CaRhCoSnSi (Imm2)

This crystal was built from SrRhCoSi2 (I-4m2) by making a 1 + 1 superlattice of Si and Sn (001) planes, then replacing Sr by Ca.

Structure relaxed by PBEsol in the program VASP. Relaxed separately: the machine-learned potential SevenNet-0, r2SCAN (VASP) and vdW-DF2 (VASP).

Computing times, on virtual CPUs of a shared Intel Xeon server
Method | k-points | One run
PBEsol (VASP) | 9×9×9 | 98 s on 2 CPUs
vdW-DF2 (VASP) | 9×9×9 | 2.9 min on 2 CPUs
r2SCAN (VASP) | 9×9×9 | 90 s on 16 CPUs
SevenNet-0 | n/a | under 1 s on 1 CPU
One run is the wall time to compute the 5-atom cell from scratch, at fixed geometry with those k-points, plus any analysis of its bands, orbitals and charges, which differs between methods.

The properties listed below are for a state with no moment on Co. vdW-DF2 is the second nonlocal van der Waals functional, made for molecules. The density of states is a broadened average over interpolated bands, and can be 20% or more from the value at the Fermi level itself.

The crystal is orthorhombic (Imm2). Its primitive cell in fractional coordinates:
a, b, c = 4.074, 4.065, 6.095 Å; α, β, γ = 70.52°, 70.47°, 90°
Sn 0.6206 0.6206 0.7587
Si 0.3632 0.3632 0.2737
Co 0.2652 0.7652 0.4696
Ca 0.9859 0.9859 0.0283
Rh 0.7651 0.2651 0.4698

Property | PBEsol | SevenNet-0 | r2SCAN | vdW-DF2
Formation energy (eV/atom) | −0.610 | −0.624 | −0.568 | −0.480
Volume per atom (Å³) | 17.80 | 18.73 | 18.18 | 19.97
Bulk modulus (GPa) | n/a | 88 | n/a | n/a
Density of states at E_F (states/eV per atom) | 0.41 | n/a | 0.35 | 0.44

It has no band gap in PBEsol, and the states at the Fermi level are mainly Co d and Rh d.

At 0 K, SevenNet-0 finds no imaginary vibration in a supercell of 40 atoms.